Relaxed structures: Ti4VGe3

In Ti4VGe3, a fraction x of the V atoms was replaced by Hf. Every composition used one cell of 16 atoms with 2 of these sites, and the atoms and the lattice relaxed.

Ti8HfVGe6 (I-42m), relaxed in PBEsol (GPAW):
{"group": "I-42m", "cell": {"a": 9.967, "c": 5.043}, "sites": [["Ge", "4c", 0, 0.5, 0], ["Ge", "8i", 0.1636, 0.1636, 0.233], ["Hf", "2b", 0, 0, 0.5], ["Ti", "16j", 0.0781, 0.2798, 0.7484], ["V", "2a", 0, 0, 0]]}

Ti4HfGe3 (I4/mcm), relaxed in PBEsol (GPAW):
{"group": "I4/mcm", "cell": {"a": 10.042, "c": 5.164}, "sites": [["Ge", "4a", 0, 0, 0.25], ["Ge", "8h", 0.1685, 0.3315, 0.5], ["Hf", "4b", 0, 0.5, 0.25], ["Ti", "16k", 0.0762, 0.2189, 0]]}
